Relaxed structures: CaY2P

In CaY2P, every Ca atom was replaced by Sc or Sr. Each began in the structure of CaY2P, and the atoms and the lattice relaxed within its symmetry.

CaY2P (R-3m), relaxed in PBEsol (our DFT code):
{"group": "R-3m", "cell": {"a": 3.857, "c": 28.414}, "sites": [["Ca", "3a", 0, 0, 0], ["P", "3b", 0, 0, 0.5], ["Y", "6c", 0, 0, 0.2211]]}

CaY2P (R-3m), relaxed in N12 (VASP):
{"group": "R-3m", "cell": {"a": 3.835, "c": 28.524}, "sites": [["Ca", "3a", 0, 0, 0], ["P", "3b", 0, 0, 0.5], ["Y", "6c", 0, 0, 0.22]]}

CaY2P (R-3m), relaxed in optB88-vdW (VASP):
{"group": "R-3m", "cell": {"a": 3.884, "c": 28.495}, "sites": [["Ca", "3a", 0, 0, 0], ["P", "3b", 0, 0, 0.5], ["Y", "6c", 0, 0, 0.222]]}

CaY2P (R-3m), relaxed in TPSS (VASP):
{"group": "R-3m", "cell": {"a": 3.903, "c": 28.657}, "sites": [["Ca", "3a", 0, 0, 0], ["P", "3b", 0, 0, 0.5], ["Y", "6c", 0, 0, 0.2213]]}

ScY2P (R-3m), relaxed in PBEsol (our DFT code):
{"group": "R-3m", "cell": {"a": 3.714, "c": 26.634}, "sites": [["P", "3b", 0, 0, 0.5], ["Sc", "3a", 0, 0, 0], ["Y", "6c", 0, 0, 0.2285]]}

ScY2P (R-3m), relaxed in N12 (VASP):
{"group": "R-3m", "cell": {"a": 3.673, "c": 26.919}, "sites": [["P", "3b", 0, 0, 0.5], ["Sc", "3a", 0, 0, 0], ["Y", "6c", 0, 0, 0.2274]]}

ScY2P (R-3m), relaxed in optB88-vdW (VASP):
{"group": "R-3m", "cell": {"a": 3.753, "c": 26.64}, "sites": [["P", "3b", 0, 0, 0.5], ["Sc", "3a", 0, 0, 0], ["Y", "6c", 0, 0, 0.2294]]}

ScY2P (R-3m), relaxed in TPSS (VASP):
{"group": "R-3m", "cell": {"a": 3.753, "c": 26.881}, "sites": [["P", "3b", 0, 0, 0.5], ["Sc", "3a", 0, 0, 0], ["Y", "6c", 0, 0, 0.2286]]}

SrY2P (R-3m), relaxed in PBEsol (our DFT code):
{"group": "R-3m", "cell": {"a": 3.904, "c": 29.31}, "sites": [["P", "3b", 0, 0, 0.5], ["Sr", "3a", 0, 0, 0], ["Y", "6c", 0, 0, 0.2186]]}

SrY2P (R-3m), relaxed in N12 (VASP):
{"group": "R-3m", "cell": {"a": 3.891, "c": 29.473}, "sites": [["P", "3b", 0, 0, 0.5], ["Sr", "3a", 0, 0, 0], ["Y", "6c", 0, 0, 0.2172]]}

SrY2P (R-3m), relaxed in optB88-vdW (VASP):
{"group": "R-3m", "cell": {"a": 3.931, "c": 29.418}, "sites": [["P", "3b", 0, 0, 0.5], ["Sr", "3a", 0, 0, 0], ["Y", "6c", 0, 0, 0.2194]]}

SrY2P (R-3m), relaxed in TPSS (VASP):
{"group": "R-3m", "cell": {"a": 3.954, "c": 29.624}, "sites": [["P", "3b", 0, 0, 0.5], ["Sr", "3a", 0, 0, 0], ["Y", "6c", 0, 0, 0.2185]]}

SrY2P (R-3m), held on the lattice of CaY2P, relaxed in r2SCAN (our DFT code):
{"group": "R-3m", "cell": {"a": 3.925, "c": 28.786}, "sites": [["P", "3b", 0, 0, 0.5], ["Sr", "3a", 0, 0, 0], ["Y", "6c", 0, 0, 0.2194]]}

SrY2P (R-3m), held on the lattice of CaY2P, relaxed in PBEsol (our DFT code):
{"group": "R-3m", "cell": {"a": 3.857, "c": 28.414}, "sites": [["P", "3b", 0, 0, 0.5], ["Sr", "3a", 0, 0, 0], ["Y", "6c", 0, 0, 0.2203]]}

SrY2P (R-3m), held on the lattice of CaY2P, relaxed in N12 (VASP):
{"group": "R-3m", "cell": {"a": 3.835, "c": 28.525}, "sites": [["P", "3b", 0, 0, 0.5], ["Sr", "3a", 0, 0, 0], ["Y", "6c", 0, 0, 0.2191]]}

SrY2P (R-3m), held on the lattice of CaY2P, relaxed in optB88-vdW (VASP):
{"group": "R-3m", "cell": {"a": 3.884, "c": 28.494}, "sites": [["P", "3b", 0, 0, 0.5], ["Sr", "3a", 0, 0, 0], ["Y", "6c", 0, 0, 0.221]]}

SrY2P (R-3m), held on the lattice of CaY2P, relaxed in TPSS (VASP):
{"group": "R-3m", "cell": {"a": 3.903, "c": 28.655}, "sites": [["P", "3b", 0, 0, 0.5], ["Sr", "3a", 0, 0, 0], ["Y", "6c", 0, 0, 0.2202]]}
